Relaxed structures: IrCu6Al

In IrCu6Al, one Ir atom in 4 was replaced by Ni, Ru or Au. All runs used one cell of 32 atoms, in which the atoms and the lattice relaxed.

IrCu6Al (P4/mmm), relaxed in PBE (VASP):
{"group": "P4/mmm", "cell": {"a": 3.743, "c": 7.174}, "sites": [["Al", "1d", 0.5, 0.5, 0.5], ["Cu", "1b", 0, 0, 0.5], ["Cu", "1c", 0.5, 0.5, 0], ["Cu", "4i", 0, 0.5, 0.253], ["Ir", "1a", 0, 0, 0]]}

Ni substituting for Ir in IrCu6Al (P4/mmm), 1 in 4, relaxed in PBE (VASP):
{"group": "I4/mmm", "cell": {"a": 7.441, "c": 14.395}, "sites": [["Al", "8f", 0.25, 0.25, 0.25], ["Cu", "4d", 0, 0.5, 0.25], ["Cu", "4e", 0, 0, 0.25], ["Cu", "8h", 0.2476, 0.2476, 0], ["Cu", "16n", 0, 0.2469, 0.1247], ["Cu", "16n", 0, 0.2505, 0.3737], ["Ir", "2b", 0, 0, 0.5], ["Ir", "4c", 0, 0.5, 0], ["Ni", "2a", 0, 0, 0]]}

Ru substituting for Ir in IrCu6Al (P4/mmm), 1 in 4, relaxed in PBE (VASP):
{"group": "I4/mmm", "cell": {"a": 7.468, "c": 14.403}, "sites": [["Al", "8f", 0.25, 0.25, 0.25], ["Cu", "4d", 0, 0.5, 0.25], ["Cu", "4e", 0, 0, 0.2493], ["Cu", "8h", 0.2499, 0.2499, 0], ["Cu", "16n", 0, 0.2498, 0.1263], ["Cu", "16n", 0, 0.2498, 0.3733], ["Ir", "2b", 0, 0, 0.5], ["Ir", "4c", 0, 0.5, 0], ["Ru", "2a", 0, 0, 0]]}

Au substituting for Ir in IrCu6Al (P4/mmm), 1 in 4, relaxed in PBE (VASP):
{"group": "I4/mmm", "cell": {"a": 7.488, "c": 14.475}, "sites": [["Al", "8f", 0.25, 0.25, 0.25], ["Au", "2a", 0, 0, 0], ["Cu", "4d", 0, 0.5, 0.25], ["Cu", "4e", 0, 0, 0.2498], ["Cu", "8h", 0.2476, 0.2476, 0.5], ["Cu", "16n", 0, 0.2495, 0.3736], ["Cu", "16n", 0, 0.2543, 0.1278], ["Ir", "2b", 0, 0, 0.5], ["Ir", "4c", 0, 0.5, 0]]}
